Relaxed structures: SnGeSi8

In SnGeSi8, a fraction x of the Sn atoms was replaced by Pb. Every composition used one cell of 20 atoms with 2 of these sites, and the atoms and the lattice relaxed.

SnGeSi8 (Cm), relaxed in PBE (VASP):
{"group": "Cm", "cell": {"a": 6.86, "b": 3.964, "c": 16.401, "beta": 97.98}, "sites": [["Ge", "2a", 0.0477, 0, 0.1436], ["Si", "2a", 0.0977, 0, 0.2932], ["Si", "2a", 0.1495, 0.5, 0.9483], ["Si", "2a", 0.1977, 0.5, 0.0938], ["Si", "2a", 0.2521, 0, 0.7558], ["Si", "2a", 0.3006, 0, 0.9018], ["Si", "2a", 0.3551, 0.5, 0.5648], ["Si", "2a", 0.4032, 0.5, 0.7095], ["Si", "2a", 0.4464, 0, 0.3391], ["Sn", "2a", 0.0001, 0.5, 0.5001]]}

PbGeSi8 (Cm), relaxed in PBE (VASP):
{"group": "Cm", "cell": {"a": 6.884, "b": 3.972, "c": 16.561, "beta": 97.96}, "sites": [["Ge", "2a", 0.453, 0.5, 0.8585], ["Pb", "2a", 0.4999, 0, 0.5018], ["Si", "2a", 0.0554, 0.5, 0.6656], ["Si", "2a", 0.0956, 0, 0.287], ["Si", "2a", 0.1435, 0, 0.43], ["Si", "2a", 0.199, 0.5, 0.0968], ["Si", "2a", 0.2471, 0.5, 0.2415], ["Si", "2a", 0.3026, 0, 0.9072], ["Si", "2a", 0.3505, 0, 0.0514], ["Si", "2a", 0.4035, 0.5, 0.7101]]}
